Relaxed structures from a DFT study of interstitial Mo in GaN (P63mc)

They can include metastable forms and reference structures, such as a clean host or a free molecule. Learned potentials proposed many of the starting structures, and made any amorphous part.

A periodic cell (Ga70MoN70, charge +4), relaxed in r2SCAN:
141
Lattice="9.5516 5.5146 -5.1844 3.1839 11.0292 5.1844 11.1435 -2.7573 5.1844" pbc="T T T"
Mo 9.55 6.029 -4.203
N 8.037 4.665 -3.321
N 11.059 4.669 -3.315
N 9.552 7.344 -3.051
Ga 6.324 3.65 -2.605
Ga 9.548 3.605 -2.55
Ga 7.671 6.401 -2.411
Ga 11.429 6.402 -2.4
N 6.378 3.678 -0.673
N 12.719 3.699 -0.685
N 1.579 0.847 -0.603
N 9.548 3.687 -0.642
N 15.913 3.663 -0.649
N 7.938 6.423 -0.57
N 11.171 6.428 -0.557
N 14.338 6.436 -0.638
N 9.556 9.187 -0.623
N 12.741 9.184 -0.631
N 11.141 11.932 -0.645
Ga 12.747 1.856 -0.05
Ga 3.21 1.832 0.012
Ga 6.373 1.836 -0.01
Ga 9.523 1.838 -0.028
Ga 4.774 4.583 -0.005
Ga 7.953 4.567 0.037
Ga 11.142 4.569 0.041
Ga 14.321 4.603 -0.012
Ga 17.479 4.587 0.009
Ga 6.32 7.353 0.04
Ga 9.551 7.359 0.021
Ga 15.93 7.35 0.01
Ga 7.948 10.094 0.005
Ga 11.16 10.097 0.021
Ga 14.335 10.098 0.014
Ga 12.735 12.822 0.003
Ga 12.783 7.375 0.063
N 4.769 -0.906 1.937
N 6.391 1.845 1.938
N 15.923 1.841 1.935
N 9.506 1.876 1.907
N 12.791 1.886 1.893
N 1.599 4.571 1.943
N 4.782 4.586 1.941
N 14.309 4.615 1.934
N 19.098 7.325 1.942
N 7.98 10.112 1.946
N 9.57 12.873 1.93
N 15.895 12.875 1.943
N 3.244 1.854 1.955
N 7.949 4.593 1.959
N 11.134 4.588 1.968
N 17.444 4.609 1.952
N 6.366 7.329 1.963
N 9.551 7.345 1.955
N 12.741 7.36 1.992
N 15.918 7.359 1.963
N 11.154 10.099 1.963
N 14.326 10.107 1.968
N 17.495 10.101 1.956
N 12.735 12.852 1.952
Ga 11.151 1.123 2.438
Ga 6.421 9.153 2.549
Ga 4.844 0.925 2.601
Ga 7.962 0.922 2.592
Ga 14.328 0.918 2.583
Ga 3.208 3.695 2.611
Ga 6.367 3.674 2.604
Ga 9.53 3.698 2.605
Ga 12.742 3.707 2.597
Ga 15.846 3.674 2.593
Ga 4.779 6.414 2.597
Ga 7.964 6.42 2.594
Ga 11.143 6.432 2.599
Ga 14.332 6.438 2.605
Ga 17.491 6.449 2.606
Ga 9.565 9.18 2.59
Ga 12.744 9.195 2.623
Ga 15.909 9.19 2.61
Ga 19.084 9.185 2.576
Ga 7.982 11.941 2.587
Ga 11.14 11.926 2.588
Ga 14.325 11.93 2.604
Ga 17.503 11.938 2.573
Ga 15.954 14.69 2.568
Ga 20.697 6.558 2.65
Ga 11.143 -0.737 4.245
N 11.15 1.089 4.416
N 7.974 0.89 4.544
N 14.318 0.891 4.535
N 9.541 3.672 4.546
N 12.749 3.678 4.54
N 15.909 3.658 4.537
N 4.776 6.421 4.547
N 7.972 6.403 4.54
N 11.143 6.418 4.546
N 6.473 9.113 4.502
N 9.571 9.176 4.537
N 19.08 9.155 4.527
N 7.959 11.941 4.537
N 11.133 11.94 4.532
N 17.494 11.938 4.521
N 20.587 11.863 4.486
N 9.564 -1.912 4.582
N 6.367 3.663 4.55
N 14.332 6.42 4.556
N 17.509 6.413 4.551
N 3.183 9.188 4.551
N 12.749 9.188 4.595
N 15.909 9.186 4.586
N 14.321 11.949 4.571
Ga 4.916 9.936 5.041
Ga 22.14 12.689 5.034
Ga 9.533 1.852 5.177
Ga 12.762 1.856 5.178
Ga 7.955 4.579 5.188
Ga 11.142 4.576 5.166
Ga 14.327 4.587 5.19
Ga 6.391 7.286 5.177
Ga 9.551 7.339 5.165
Ga 12.732 7.325 5.166
Ga 15.916 7.334 5.171
Ga 20.666 10.038 5.166
Ga 8.01 10.107 5.172
Ga 11.139 10.107 5.171
Ga 14.33 10.117 5.198
Ga 17.516 10.108 5.163
Ga 19.055 12.861 5.169
N 11.136 4.553 7.117
N 14.33 4.574 7.143
N 12.72 7.305 7.142
N 15.934 7.308 7.145
N 9.53 7.35 7.116
N 11.121 10.111 7.138
N 17.535 10.111 7.131
N 14.33 10.133 7.285
Ga 11.089 6.382 7.709
Ga 14.326 6.4 7.749
Ga 12.65 9.126 7.676
Ga 16.006 9.127 7.677
Ga 12.736 3.67 7.771
Ga 9.532 9.174 7.768

A periodic cell (Ga70MoN70, charge +2, atomic moments summing to 1.8 μB), relaxed in r2SCAN:
141
Lattice="9.5516 5.5146 -5.1844 3.1839 11.0292 5.1844 11.1435 -2.7573 5.1844" pbc="T T T"
Mo 9.548 5.765 -4.402
N 7.952 4.621 -3.266
N 11.143 4.625 -3.261
N 9.554 7.283 -2.99
Ga 9.548 3.632 -2.559
Ga 6.343 3.671 -2.593
Ga 7.85 6.476 -2.45
Ga 11.253 6.477 -2.442
N 1.689 0.847 -0.673
N 6.369 3.672 -0.65
N 12.726 3.683 -0.659
N 9.55 3.688 -0.636
N 15.895 3.664 -0.642
N 7.934 6.419 -0.553
N 14.336 6.434 -0.629
N 9.562 9.186 -0.636
N 12.741 9.187 -0.627
N 11.147 11.948 -0.638
N 11.181 6.424 -0.542
Ga 3.221 1.836 0.023
Ga 6.378 1.837 0.002
Ga 9.53 1.841 -0.022
Ga 12.737 1.848 -0.032
Ga 4.778 4.588 0.007
Ga 7.949 4.577 0.03
Ga 11.148 4.579 0.034
Ga 14.314 4.601 0.002
Ga 17.47 4.589 0.019
Ga 6.336 7.341 0.03
Ga 9.556 7.351 0.01
Ga 15.923 7.353 0.011
Ga 7.962 10.084 -0.01
Ga 11.15 10.1 0.008
Ga 14.328 10.107 0.014
Ga 12.734 12.861 0.014
Ga 12.77 7.365 0.054
N 4.777 -0.913 1.945
N 15.913 1.837 1.942
N 9.513 1.861 1.917
N 12.772 1.866 1.912
N 1.594 4.577 1.948
N 14.321 4.605 1.949
N 19.105 7.322 1.943
N 7.983 10.112 1.94
N 9.558 12.872 1.939
N 3.212 1.847 1.969
N 6.373 1.841 1.952
N 4.779 4.593 1.957
N 7.951 4.585 1.964
N 11.14 4.583 1.973
N 17.478 4.598 1.966
N 6.364 7.328 1.963
N 9.553 7.346 1.961
N 12.746 7.359 1.992
N 15.92 7.356 1.964
N 11.156 10.105 1.958
N 14.33 10.111 1.967
N 17.506 10.097 1.958
N 12.736 12.86 1.96
N 15.908 12.872 1.952
Ga 11.144 1.045 2.462
Ga 6.42 9.158 2.537
Ga 4.802 0.921 2.606
Ga 7.954 0.917 2.591
Ga 14.327 0.913 2.588
Ga 3.195 3.686 2.609
Ga 6.365 3.673 2.606
Ga 9.536 3.685 2.599
Ga 12.744 3.691 2.598
Ga 15.886 3.671 2.601
Ga 4.774 6.425 2.605
Ga 7.966 6.419 2.588
Ga 11.145 6.43 2.593
Ga 14.336 6.433 2.606
Ga 17.502 6.437 2.601
Ga 20.7 6.418 2.591
Ga 9.567 9.182 2.584
Ga 12.745 9.196 2.616
Ga 15.915 9.19 2.607
Ga 19.096 9.164 2.578
Ga 7.974 11.942 2.591
Ga 11.137 11.937 2.588
Ga 14.329 11.938 2.605
Ga 17.505 11.937 2.577
Ga 15.938 14.707 2.586
N 11.151 1.12 4.427
N 9.452 -1.915 4.512
Ga 11.145 -0.695 4.547
N 7.963 0.902 4.546
N 14.328 0.903 4.542
N 9.541 3.679 4.543
N 12.755 3.69 4.544
N 7.98 6.4 4.538
N 11.149 6.419 4.545
N 6.52 9.09 4.489
N 19.079 9.148 4.526
N 9.587 9.178 4.533
N 20.541 11.839 4.475
N 7.979 11.94 4.543
N 11.14 11.943 4.534
N 17.481 11.931 4.524
N 6.363 3.672 4.555
N 15.907 3.663 4.55
N 4.773 6.438 4.557
N 14.335 6.426 4.557
N 17.51 6.411 4.552
N 3.183 9.243 4.582
N 12.752 9.187 4.58
N 15.911 9.184 4.573
N 14.318 11.944 4.567
Ga 5.013 9.957 5.061
Ga 22.045 12.71 5.056
Ga 9.52 1.864 5.186
Ga 12.777 1.874 5.191
Ga 7.958 4.581 5.19
Ga 11.144 4.578 5.165
Ga 14.332 4.598 5.201
Ga 6.402 7.281 5.189
Ga 9.556 7.341 5.162
Ga 12.737 7.332 5.171
Ga 15.923 7.336 5.177
Ga 20.658 10.031 5.177
Ga 8.033 10.11 5.182
Ga 11.152 10.11 5.174
Ga 14.332 10.109 5.21
Ga 17.515 10.101 5.166
Ga 19.032 12.863 5.178
N 11.136 4.555 7.115
N 12.719 7.315 7.138
N 15.935 7.318 7.142
N 9.531 7.352 7.114
N 11.122 10.111 7.129
N 17.534 10.11 7.122
N 14.325 4.589 7.16
N 14.327 10.122 7.248
Ga 11.093 6.387 7.703
Ga 12.67 9.148 7.716
Ga 15.983 9.152 7.715
Ga 12.729 3.662 7.778
Ga 14.326 6.425 7.77
Ga 9.539 9.18 7.775

A periodic cell (Ga70MoN70, atomic moments summing to 1.7 μB), relaxed in r2SCAN:
141
Lattice="9.5516 5.5146 -5.1844 3.1839 11.0292 5.1844 11.1435 -2.7573 5.1844" pbc="T T T"
N 7.96 4.597 -3.256
N 9.567 7.367 -3.26
N 11.139 4.595 -3.241
Ga 7.987 6.435 -2.66
Ga 6.369 3.665 -2.644
Ga 9.549 3.698 -2.58
Ga 11.134 6.429 -2.592
N 6.373 3.61 -0.714
N 7.997 6.449 -0.722
N 14.316 6.432 -0.659
N 1.589 0.92 -0.643
N 9.562 3.687 -0.64
N 12.725 3.683 -0.644
N 15.914 3.691 -0.626
N 11.141 6.438 -0.636
N 9.554 9.191 -0.638
N 12.731 9.186 -0.635
N 11.121 11.946 -0.621
Ga 6.358 7.52 -0.416
N 14.229 11.958 -0.386
Ga 4.771 4.525 -0.099
Ga 7.944 4.571 -0.065
Ga 3.176 1.83 -0.003
Ga 6.358 1.808 -0.004
Ga 9.544 1.846 -0.004
Ga 12.729 1.846 -0.012
Ga 11.143 4.606 0.007
Ga 14.309 4.603 -0.01
Ga 17.513 4.605 -0.012
Ga 12.732 7.347 0.005
Ga 15.901 7.343 -0.013
Ga 9.546 7.35 0.016
Ga 7.97 10.133 -0.018
Ga 11.14 10.108 0.011
Ga 14.311 10.078 0.058
Ga 12.642 12.912 0.113
N 5.978 7.847 1.441
Mo 6.306 6.008 1.585
N 4.759 -0.945 1.942
N 3.167 1.818 1.947
N 6.359 1.753 1.947
N 9.55 1.841 1.949
N 15.917 1.823 1.912
N 12.735 1.855 1.939
N 4.777 4.43 1.87
N 7.936 4.465 1.907
N 14.31 4.607 1.931
N 17.51 4.615 1.945
N 15.896 7.372 1.917
N 19.144 7.38 1.901
N 7.974 10.131 1.939
N 9.546 12.856 1.943
N 1.594 4.598 1.957
N 11.148 4.601 1.961
N 9.664 7.374 1.977
N 12.777 7.355 1.958
N 11.153 10.118 1.963
N 14.318 10.102 1.993
N 17.493 10.096 1.982
N 12.697 12.888 2.031
N 15.91 12.868 1.968
Ga 15.89 3.659 2.513
Ga 17.523 6.512 2.461
Ga 4.749 0.886 2.577
Ga 7.973 0.902 2.587
Ga 11.144 0.944 2.579
Ga 14.317 0.924 2.561
Ga 6.362 3.538 2.644
Ga 3.173 3.65 2.591
Ga 9.553 3.676 2.579
Ga 12.739 3.68 2.604
Ga 11.215 6.432 2.613
Ga 14.351 6.426 2.607
Ga 20.698 6.433 2.588
Ga 9.562 9.211 2.6
Ga 12.731 9.185 2.614
Ga 15.905 9.188 2.618
Ga 19.088 9.196 2.597
Ga 6.329 9.298 2.551
Ga 11.121 11.944 2.622
Ga 17.507 11.95 2.586
Ga 7.95 11.962 2.587
Ga 14.313 11.953 2.594
Ga 15.905 14.699 2.594
Ga 4.506 6.516 2.929
Ga 8.185 6.515 2.86
N 15.893 3.644 4.444
N 17.527 6.611 4.369
N 9.556 -1.824 4.544
N 7.964 0.931 4.543
N 11.158 0.93 4.527
N 14.3 0.897 4.507
N 9.556 3.689 4.532
N 6.359 9.166 4.51
N 19.101 9.213 4.541
N 7.945 11.928 4.54
N 14.319 11.96 4.546
N 17.503 11.954 4.536
N 6.36 3.675 4.57
N 12.751 3.686 4.559
N 11.176 6.437 4.566
N 14.356 6.42 4.562
N 3.179 9.192 4.554
N 9.557 9.188 4.557
N 12.735 9.184 4.562
N 15.903 9.21 4.556
N 11.141 11.934 4.564
N 20.704 11.95 4.554
N 8.051 6.432 4.756
Ga 9.575 1.852 5.148
Ga 11.155 -0.902 5.168
Ga 12.743 1.848 5.184
Ga 7.968 4.565 5.228
Ga 11.152 4.598 5.19
Ga 14.372 4.581 5.222
Ga 6.372 7.341 5.198
Ga 12.769 7.349 5.201
Ga 15.931 7.37 5.2
Ga 4.776 10.109 5.175
Ga 7.949 10.089 5.174
Ga 11.149 10.106 5.199
Ga 14.319 10.128 5.187
Ga 17.502 10.118 5.174
Ga 20.678 10.112 5.189
Ga 19.098 12.866 5.155
Ga 22.289 12.882 5.171
Ga 9.632 7.383 5.28
N 11.105 4.61 7.139
N 12.727 7.369 7.148
N 15.858 7.466 7.146
N 11.141 10.1 7.146
N 17.507 10.121 7.125
N 14.303 10.15 7.136
N 14.215 4.617 7.184
N 9.57 7.369 7.206
Ga 12.66 3.675 7.795
Ga 11.155 6.436 7.798
Ga 14.32 6.471 7.782
Ga 9.545 9.208 7.797
Ga 12.736 9.203 7.777
Ga 15.895 9.256 7.777

A periodic cell (Ga70MoN70, charge +1, atomic moments summing to 0.9 μB), relaxed in r2SCAN:
141
Lattice="9.5516 5.5146 -5.1844 3.1839 11.0292 5.1844 11.1435 -2.7573 5.1844" pbc="T T T"
Mo 9.565 5.513 -4.411
N 7.922 4.571 -3.184
N 11.183 4.586 -3.151
N 9.564 7.396 -3.172
Ga 6.336 3.658 -2.59
Ga 9.557 3.606 -2.541
Ga 7.902 6.47 -2.546
Ga 11.22 6.477 -2.53
N 1.646 0.957 -0.659
N 6.362 3.673 -0.643
N 9.553 3.672 -0.613
N 12.744 3.677 -0.642
N 15.909 3.674 -0.644
N 7.96 6.436 -0.618
N 11.16 6.444 -0.601
N 14.333 6.436 -0.638
N 9.557 9.196 -0.644
N 12.742 9.193 -0.638
N 11.136 11.938 -0.645
Ga 6.38 1.841 0.003
Ga 9.544 1.832 -0.004
Ga 12.727 1.844 -0.015
Ga 3.219 1.859 0.008
Ga 4.784 4.605 0.003
Ga 7.953 4.592 -0.006
Ga 11.152 4.596 -0.004
Ga 14.324 4.603 0.001
Ga 17.488 4.607 0.005
Ga 6.36 7.349 -0.007
Ga 9.556 7.36 -0.003
Ga 12.753 7.363 0.019
Ga 15.918 7.359 0.002
Ga 7.961 10.101 -0.016
Ga 11.149 10.103 0
Ga 14.333 10.106 0.002
Ga 12.733 12.84 0.004
N 4.793 -0.914 1.946
N 9.539 1.848 1.94
N 15.908 1.84 1.941
N 12.749 1.854 1.933
N 1.605 4.609 1.946
N 7.956 4.594 1.943
N 11.147 4.598 1.95
N 14.33 4.606 1.95
N 6.371 7.337 1.938
N 19.1 7.357 1.943
N 7.982 10.115 1.932
N 11.154 10.107 1.949
N 17.51 10.11 1.947
N 9.547 12.856 1.94
N 15.921 12.863 1.943
N 6.377 1.842 1.952
N 3.218 1.858 1.955
N 4.784 4.602 1.952
N 17.49 4.609 1.953
N 9.555 7.354 1.95
N 12.746 7.359 1.965
N 15.921 7.359 1.953
N 14.334 10.108 1.953
N 12.736 12.842 1.952
Ga 11.146 0.966 2.523
Ga 6.411 9.17 2.519
Ga 4.797 0.923 2.597
Ga 7.962 0.923 2.593
Ga 14.323 0.921 2.59
Ga 3.197 3.693 2.597
Ga 6.371 3.679 2.592
Ga 9.549 3.687 2.576
Ga 12.741 3.69 2.581
Ga 15.906 3.675 2.59
Ga 4.78 6.434 2.591
Ga 7.968 6.426 2.577
Ga 11.149 6.437 2.584
Ga 14.335 6.44 2.597
Ga 17.506 6.444 2.592
Ga 20.704 6.47 2.595
Ga 9.567 9.19 2.581
Ga 12.744 9.194 2.596
Ga 15.921 9.192 2.594
Ga 19.099 9.193 2.58
Ga 7.958 11.944 2.589
Ga 11.136 11.937 2.59
Ga 14.334 11.939 2.592
Ga 17.51 11.945 2.58
Ga 15.952 14.696 2.595
N 9.508 -1.82 4.529
N 7.958 0.927 4.544
N 14.337 0.934 4.541
N 11.15 1.1 4.479
N 6.37 3.677 4.544
N 9.546 3.702 4.527
N 12.754 3.71 4.53
N 15.92 3.677 4.538
N 4.783 6.427 4.543
N 7.979 6.416 4.528
N 11.152 6.438 4.539
N 17.51 6.429 4.545
N 3.174 9.138 4.523
N 6.529 9.105 4.476
N 9.591 9.19 4.531
N 12.749 9.193 4.55
N 15.92 9.191 4.548
N 19.081 9.168 4.528
N 7.976 11.949 4.541
N 11.145 11.946 4.539
N 14.323 11.949 4.544
N 17.481 11.94 4.529
N 20.54 11.858 4.471
N 14.337 6.444 4.55
Ga 11.151 -0.644 5.024
Ga 5.016 9.983 4.999
Ga 22.049 12.732 5.022
Ga 9.514 1.893 5.182
Ga 12.784 1.899 5.185
Ga 7.959 4.596 5.18
Ga 11.147 4.598 5.159
Ga 14.34 4.612 5.18
Ga 6.396 7.294 5.182
Ga 9.556 7.354 5.159
Ga 12.74 7.356 5.178
Ga 15.925 7.357 5.183
Ga 20.666 10.047 5.179
Ga 8.037 10.122 5.186
Ga 11.164 10.113 5.182
Ga 14.333 10.113 5.182
Ga 17.509 10.109 5.175
Ga 19.033 12.873 5.179
N 11.142 4.578 7.11
N 14.333 4.593 7.132
N 12.726 7.349 7.144
N 9.535 7.361 7.11
N 11.144 10.116 7.134
N 14.33 10.123 7.149
N 17.521 10.116 7.128
N 15.932 7.351 7.151
Ga 11.105 6.412 7.7
Ga 12.739 3.687 7.772
Ga 14.326 6.424 7.755
Ga 9.561 9.189 7.773
Ga 12.728 9.197 7.76
Ga 15.934 9.203 7.757

A periodic cell (Ga70MoN70, charge +3, atomic moments summing to 2.7 μB), relaxed in r2SCAN:
141
Lattice="9.5516 5.5146 -5.1844 3.1839 11.0292 5.1844 11.1435 -2.7573 5.1844" pbc="T T T"
Mo 9.55 5.721 -4.365
N 7.983 4.626 -3.28
N 11.117 4.632 -3.274
N 9.555 7.29 -3.064
Ga 6.344 3.663 -2.591
Ga 9.55 3.594 -2.534
Ga 7.853 6.491 -2.442
Ga 11.253 6.496 -2.432
N 6.373 3.668 -0.653
N 12.73 3.686 -0.663
N 1.597 0.869 -0.636
N 9.552 3.68 -0.629
N 15.924 3.663 -0.638
N 7.943 6.417 -0.557
N 14.338 6.43 -0.627
N 9.56 9.176 -0.647
N 12.742 9.184 -0.626
N 11.143 11.942 -0.636
N 11.173 6.424 -0.543
Ga 3.199 1.843 0.029
Ga 6.364 1.833 0.003
Ga 9.524 1.833 -0.019
Ga 12.742 1.849 -0.035
Ga 4.778 4.583 0.006
Ga 7.95 4.573 0.033
Ga 11.152 4.577 0.038
Ga 14.326 4.598 0.001
Ga 17.492 4.597 0.024
Ga 6.336 7.336 0.03
Ga 15.925 7.349 0.014
Ga 9.555 7.353 0.028
Ga 7.964 10.082 -0.012
Ga 11.148 10.092 0.007
Ga 14.331 10.098 0.016
Ga 12.735 12.831 0.02
Ga 12.772 7.363 0.055
N 4.771 -0.914 1.948
N 15.924 1.834 1.943
N 9.507 1.865 1.917
N 12.786 1.875 1.909
N 1.597 4.575 1.948
N 14.331 4.604 1.947
N 19.103 7.322 1.945
N 7.985 10.111 1.938
N 9.561 12.869 1.941
N 3.207 1.844 1.969
N 6.371 1.834 1.951
N 4.78 4.586 1.954
N 7.949 4.583 1.964
N 11.142 4.582 1.974
N 17.486 4.595 1.966
N 6.366 7.321 1.962
N 9.552 7.344 1.97
N 12.746 7.355 1.994
N 15.922 7.354 1.968
N 11.156 10.097 1.959
N 14.33 10.104 1.971
N 17.503 10.096 1.964
N 12.735 12.844 1.964
N 15.902 12.871 1.956
Ga 11.15 1.097 2.455
Ga 6.429 9.147 2.531
Ga 4.799 0.92 2.61
Ga 7.952 0.918 2.595
Ga 14.332 0.915 2.591
Ga 3.198 3.687 2.611
Ga 6.365 3.668 2.608
Ga 9.534 3.691 2.604
Ga 12.753 3.701 2.599
Ga 15.893 3.669 2.601
Ga 4.777 6.415 2.603
Ga 7.965 6.414 2.594
Ga 11.147 6.428 2.599
Ga 14.338 6.431 2.608
Ga 17.502 6.438 2.603
Ga 20.7 6.427 2.58
Ga 9.567 9.18 2.591
Ga 12.746 9.19 2.621
Ga 15.914 9.186 2.613
Ga 19.094 9.164 2.58
Ga 7.976 11.938 2.593
Ga 11.132 11.923 2.593
Ga 14.331 11.925 2.612
Ga 17.504 11.935 2.58
Ga 15.937 14.703 2.585
Ga 11.144 -0.724 4.342
N 11.152 1.096 4.436
N 9.547 -1.892 4.548
N 7.969 0.899 4.546
N 14.324 0.899 4.54
N 9.543 3.672 4.545
N 12.754 3.683 4.544
N 15.91 3.656 4.548
N 7.977 6.397 4.543
N 6.519 9.092 4.486
N 19.08 9.149 4.53
N 9.581 9.177 4.539
N 20.546 11.844 4.473
N 7.95 11.939 4.546
N 11.13 11.938 4.538
N 17.487 11.932 4.528
N 6.367 3.665 4.557
N 4.776 6.43 4.556
N 11.147 6.417 4.551
N 14.336 6.42 4.562
N 17.51 6.408 4.554
N 3.186 9.218 4.578
N 12.753 9.185 4.595
N 15.91 9.183 4.588
N 14.319 11.94 4.578
Ga 4.996 9.919 5.038
Ga 22.069 12.669 5.033
Ga 9.527 1.856 5.189
Ga 12.773 1.865 5.192
Ga 7.959 4.575 5.196
Ga 11.145 4.572 5.167
Ga 14.334 4.588 5.2
Ga 6.401 7.274 5.193
Ga 9.553 7.339 5.165
Ga 12.737 7.325 5.17
Ga 15.924 7.33 5.176
Ga 20.659 10.027 5.179
Ga 8.03 10.111 5.188
Ga 11.147 10.106 5.178
Ga 14.332 10.109 5.213
Ga 17.517 10.102 5.167
Ga 19.037 12.864 5.181
N 11.136 4.55 7.117
N 12.718 7.305 7.146
N 9.528 7.352 7.117
N 11.121 10.109 7.138
N 17.533 10.108 7.13
N 14.326 4.579 7.159
N 15.936 7.307 7.151
N 14.328 10.127 7.292
Ga 11.083 6.377 7.697
Ga 12.654 9.13 7.693
Ga 16.001 9.132 7.694
Ga 12.728 3.657 7.778
Ga 14.326 6.408 7.758
Ga 9.534 9.176 7.779

A periodic cell (Ga70MoN70, charge +5, atomic moments summing to 0.9 μB), relaxed in r2SCAN:
141
Lattice="9.5516 5.5146 -5.1844 3.1839 11.0292 5.1844 11.1435 -2.7573 5.1844" pbc="T T T"
Mo 9.552 5.952 -4.194
N 8.066 4.687 -3.336
N 11.032 4.692 -3.332
N 9.552 7.331 -3.116
Ga 6.308 3.636 -2.598
Ga 9.548 3.576 -2.531
Ga 7.66 6.413 -2.39
Ga 11.44 6.416 -2.379
N 6.381 3.677 -0.674
N 12.721 3.701 -0.686
N 1.511 0.856 -0.555
N 9.55 3.686 -0.639
N 15.93 3.664 -0.647
N 7.945 6.42 -0.563
N 14.338 6.435 -0.637
N 9.556 9.18 -0.632
N 12.741 9.182 -0.629
N 11.138 11.928 -0.645
N 11.166 6.427 -0.55
Ga 3.2 1.839 0.019
Ga 6.366 1.833 -0.008
Ga 9.518 1.833 -0.025
Ga 12.748 1.856 -0.05
Ga 4.774 4.582 -0.003
Ga 7.952 4.564 0.043
Ga 11.145 4.568 0.046
Ga 14.329 4.605 -0.01
Ga 17.487 4.595 0.014
Ga 15.932 7.349 0.013
Ga 6.318 7.352 0.045
Ga 9.552 7.362 0.034
Ga 7.951 10.093 0.002
Ga 11.16 10.092 0.02
Ga 14.338 10.092 0.017
Ga 12.736 12.802 0.001
Ga 12.787 7.376 0.07
N 4.768 -0.905 1.939
N 6.39 1.843 1.937
N 15.928 1.84 1.935
N 9.502 1.88 1.907
N 12.795 1.89 1.892
N 1.6 4.566 1.941
N 4.784 4.58 1.941
N 14.314 4.615 1.933
N 19.097 7.322 1.941
N 7.983 10.112 1.944
N 12.733 12.846 1.949
N 9.569 12.871 1.93
N 15.894 12.874 1.944
N 3.24 1.854 1.956
N 7.947 4.591 1.961
N 11.135 4.586 1.97
N 17.45 4.609 1.953
N 6.367 7.324 1.965
N 9.551 7.345 1.962
N 12.741 7.357 1.996
N 15.919 7.358 1.965
N 11.154 10.095 1.962
N 14.326 10.105 1.972
N 17.494 10.099 1.959
Ga 11.151 1.152 2.436
Ga 6.429 9.147 2.541
Ga 4.846 0.926 2.606
Ga 7.962 0.924 2.593
Ga 14.326 0.919 2.584
Ga 3.21 3.698 2.616
Ga 6.368 3.672 2.608
Ga 9.528 3.702 2.609
Ga 12.746 3.712 2.598
Ga 15.846 3.673 2.595
Ga 4.781 6.406 2.598
Ga 7.965 6.417 2.598
Ga 11.143 6.43 2.603
Ga 14.334 6.437 2.608
Ga 17.491 6.453 2.61
Ga 20.696 6.562 2.644
Ga 9.565 9.18 2.594
Ga 12.744 9.192 2.625
Ga 15.91 9.188 2.612
Ga 19.083 9.183 2.577
Ga 7.979 11.937 2.588
Ga 11.135 11.918 2.59
Ga 14.328 11.925 2.606
Ga 17.505 11.934 2.574
Ga 15.976 14.676 2.576
Ga 11.141 -0.727 4.177
N 11.15 1.084 4.422
N 7.979 0.889 4.544
N 14.315 0.889 4.534
N 9.541 3.672 4.547
N 12.749 3.677 4.539
N 15.912 3.654 4.536
N 4.78 6.415 4.548
N 7.973 6.402 4.542
N 6.48 9.114 4.5
N 3.183 9.17 4.544
N 9.569 9.177 4.541
N 19.079 9.156 4.529
N 7.941 11.942 4.538
N 11.127 11.939 4.533
N 17.495 11.939 4.523
N 20.583 11.866 4.484
N 9.631 -1.902 4.629
N 6.369 3.66 4.552
N 11.142 6.416 4.55
N 14.333 6.417 4.56
N 17.51 6.411 4.554
N 12.747 9.186 4.601
N 15.91 9.185 4.592
N 14.319 11.953 4.572
Ga 4.911 9.909 5
Ga 22.147 12.667 4.997
Ga 9.533 1.854 5.179
Ga 12.762 1.858 5.179
Ga 7.957 4.577 5.191
Ga 11.142 4.573 5.166
Ga 14.328 4.581 5.187
Ga 6.394 7.279 5.178
Ga 9.55 7.338 5.166
Ga 12.732 7.319 5.161
Ga 15.917 7.33 5.169
Ga 20.665 10.034 5.166
Ga 8.013 10.11 5.175
Ga 11.136 10.107 5.17
Ga 14.329 10.119 5.18
Ga 17.517 10.109 5.162
Ga 19.053 12.864 5.171
N 11.136 4.548 7.118
N 14.331 4.561 7.14
N 12.72 7.296 7.147
N 9.529 7.351 7.118
N 11.125 10.111 7.144
N 17.531 10.11 7.136
N 15.934 7.301 7.152
N 14.329 10.134 7.287
Ga 12.652 9.116 7.641
Ga 16.004 9.121 7.645
Ga 11.081 6.375 7.702
Ga 14.326 6.383 7.733
Ga 12.734 3.665 7.77
Ga 9.536 9.173 7.77

A periodic cell (Ga36MoN36, charge +1, atomic moments summing to 0.9 μB), relaxed in r2SCAN:
73
Lattice="9.5516 0 0 4.7758 8.2719 0 0 0 10.3689" pbc="T T T"
Ga 6.372 1.859 0.03
Ga 9.553 1.853 0.032
Ga 4.778 4.612 0.024
Ga 7.955 4.621 0.027
Ga 12.745 7.373 0.035
N 3.199 1.789 1.901
N 9.453 7.445 1.862
N 6.507 7.456 1.858
N 9.551 1.84 1.981
N 6.373 1.858 1.984
N 4.757 4.636 2.015
N 7.944 4.625 1.981
N 11.104 4.561 1.954
N 12.76 7.362 2.035
Ga 10.916 6.473 2.373
Ga 5.02 6.558 2.436
Ga 3.146 3.533 2.504
Ga 4.788 0.948 2.611
Ga 7.962 0.934 2.644
Ga 1.6 0.956 2.612
Ga 6.362 3.695 2.64
Ga 9.513 3.67 2.634
Ga 7.97 6.454 2.627
Mo 12.698 5.661 3.729
N 10.831 6.286 4.386
N 5.057 6.461 4.408
N 3.117 3.622 4.539
N 4.78 0.934 4.557
N 7.957 0.914 4.59
N 1.607 0.958 4.557
N 9.471 3.623 4.573
N 6.356 3.663 4.578
N 7.968 6.449 4.566
Ga 3.197 1.835 5.217
Ga 6.376 1.84 5.219
Ga 9.541 1.823 5.217
Ga 7.93 4.608 5.203
Ga 6.445 7.416 5.221
Ga 9.535 7.376 5.207
Ga 10.994 4.523 5.288
Ga 4.832 4.621 5.269
Ga 12.855 7.406 5.311
N 9.544 1.848 7.161
N 3.189 1.857 7.155
N 6.374 1.856 7.164
N 4.777 4.62 7.186
N 7.948 4.602 7.151
N 11.12 4.598 7.199
N 6.374 7.377 7.164
N 9.565 7.368 7.154
N 12.75 7.379 7.221
Ga 4.786 0.942 7.774
Ga 1.588 0.951 7.779
Ga 7.958 0.951 7.83
Ga 3.183 3.691 7.797
Ga 6.369 3.686 7.815
Ga 9.517 3.674 7.818
Ga 7.967 6.433 7.764
Ga 11.147 6.445 7.808
Ga 4.794 6.454 7.83
N 1.589 0.964 9.713
N 4.792 0.955 9.711
N 7.971 6.436 9.698
N 7.962 0.933 9.78
N 3.191 3.699 9.751
N 6.367 3.697 9.768
N 9.532 3.685 9.758
N 11.147 6.45 9.775
N 4.795 6.46 9.786
Ga 3.193 1.841 10.327
Ga 6.421 7.405 10.302
Ga 9.523 7.399 10.298
Ga 11.131 4.587 10.355
